CrSeI (Pmmn)

The starting structure is a calculated one, made by putting other elements into a structure from the Materials Project or the Crystallography Open Database and relaxing it with the learned potential PET-OMat.

Our DFT code relaxed the cell in r2SCAN+rVV10, with our DFT code's soft PAW datasets, plane waves to 500 eV, Gaussian smearing of 0.02 eV. That geometry also served for the hybrid HSE06 (our DFT code) and r2SCAN+rVV10+SOC (VASP). A copy was also relaxed with rVV10 (our DFT code).

Computing times, on virtual CPUs of a shared AMD EPYC server
Method | k-points | One run
r2SCAN+rVV10 (our DFT code) | 6×5×3 | 57 s on 1 CPU
r2SCAN+rVV10 (VASP) | 6×5×3 | not given
rVV10 (our DFT code) | 6×5×3 | 36 s on 1 CPU
HLE17 (VASP) | 6×5×3 | not given
r2SCAN (VASP) | 6×5×3 | not given
r2SCAN+rVV10+SOC (VASP) | 6×5×3 | not given
HSEsol (our DFT code) | 4×3×2 | 87 s on 1 CPU
HSE06 (our DFT code) | 4×3×2 | 85 s on 1 CPU
PBEsol+DMFT (w2dynamics) | 10×8×4 | not given
One run is the wall time to compute the 6-atom cell from scratch, at fixed geometry with those k-points, plus any analysis of its bands, orbitals and charges, which differs between methods. DMFT's k-points and times are for primitive cells, which can have fewer atoms, and one run covers its bands and all the iterations of its loop.

The formation energy's elemental references include the I2 molecule. Bulk CrSeI was computed with parallel spins. At its relaxed geometry under rVV10, the lower of two antiparallel starts ends within 15 meV per magnetic atom, so the true order is left open.

Property | r2SCAN+rVV10 | HSE06 | rVV10 | r2SCAN+rVV10+SOC
Band gap (eV) | 0.38 | 0.94 | 0.08 | 0.10
Formation energy (eV/atom) | −0.878 | n/a | −0.597 | n/a
Spin moment per atom (μB) | 1.00 | 1.00 | 1.00 | 1.00
Volume per atom (Å³) | 27.42 | n/a | 27.78 | n/a
Bulk modulus (GPa) | n/a | n/a | 30 | n/a
Harmonic-mean hole mass (m_e) | 0.21 | n/a | n/a | n/a

In r2SCAN+rVV10 the valence edge is mainly Se p and I p; the conduction edge is mainly Cr d. In VASP, r2SCAN+rVV10 gives a band gap of 0.28 eV. Dynamical mean-field theory (PBEsol+DMFT in w2dynamics; U = 5.7 eV and J = 0.7 eV on Cr d; a static U of 3 eV on I p and 3 eV on Se p) describes the paramagnet at 600 K. Such results depend on U and J, and a gap is typically 0.6 eV off. The paramagnet is an insulator, whose states are 36% Cr d just below the gap and 61% just above. It has a gap of about 0.7 eV and unscreened d moments of up to 3.3 μB.

At 0 K, rVV10 finds no imaginary vibration at the zone centre.

{"space_group": "Pmmn (No. 59, origin choice 1)", "abc_angstrom": [3.779, 4.994, 8.717], "angles": [90, 90, 90], "sites": [["Cr", "2a", 0, 0, 0.1215], ["Se", "2b", 0, 0.5, 0.072], ["I", "2b", 0.5, 0, 0.345]]}

Cr has 2 I at 2.71 and 4 Se at 2.53 Å.